Relaxed structures: SiS2

In SiS2, every Si atom was replaced by Ge or Sn. Each began in the structure of SiS2, and the atoms and the lattice relaxed within its symmetry.

SiS2 (Ibam), relaxed in optB88-vdW (VASP):
{"group": "Ibam", "cell": {"a": 5.47, "b": 9.553, "c": 5.588}, "sites": [["S", "8j", 0.2149, 0.1191, 0], ["Si", "4a", 0, 0, 0.25]]}

SiS2 (Ibam), relaxed in r2SCAN+rVV10 (VASP):
{"group": "Ibam", "cell": {"a": 5.522, "b": 9.522, "c": 5.521}, "sites": [["S", "8j", 0.2114, 0.1186, 0], ["Si", "4a", 0, 0, 0.25]]}

SiS2 (Ibam), relaxed in LDA (SIESTA) (doubtful: it relaxed to a cell whose proportions differ from the given one's by over 8%):
{"group": "Ibam", "cell": {"a": 5.618, "b": 8.583, "c": 5.552}, "sites": [["S", "8j", 0.2169, 0.1277, 0], ["Si", "4a", 0, 0, 0.25]]}

GeS2 (Ibam), relaxed in r2SCAN+rVV10 (VASP):
{"group": "Ibam", "cell": {"a": 5.964, "b": 8.756, "c": 5.854}, "sites": [["Ge", "4a", 0, 0, 0.25], ["S", "8j", 0.209, 0.1286, 0]]}

GeS2 (Ibam), relaxed in LDA (SIESTA):
{"group": "Ibam", "cell": {"a": 5.797, "b": 8.356, "c": 5.864}, "sites": [["Ge", "4a", 0, 0, 0.25], ["S", "8j", 0.2218, 0.1344, 0]]}

SnS2 (Ibam), relaxed in optB88-vdW (VASP):
{"group": "Ibam", "cell": {"a": 6.067, "b": 8.869, "c": 6.513}, "sites": [["S", "8j", 0.2286, 0.1351, 0], ["Sn", "4a", 0, 0, 0.25]]}

GeS2 (Ibam), held on the lattice of SiS2, relaxed in r2SCAN+rVV10 (VASP):
{"group": "Ibam", "cell": {"a": 5.519, "b": 9.528, "c": 5.52}, "sites": [["Ge", "4a", 0, 0, 0.25], ["S", "8j", 0.2248, 0.126, 0]]}

GeS2 (Ibam), held on the lattice of SiS2, relaxed in LDA (SIESTA) (doubtful: it relaxed to a cell whose proportions differ from the given one's by over 8%):
{"group": "Ibam", "cell": {"a": 5.612, "b": 8.59, "c": 5.552}, "sites": [["Ge", "4a", 0, 0, 0.25], ["S", "8j", 0.2313, 0.1368, 0]]}
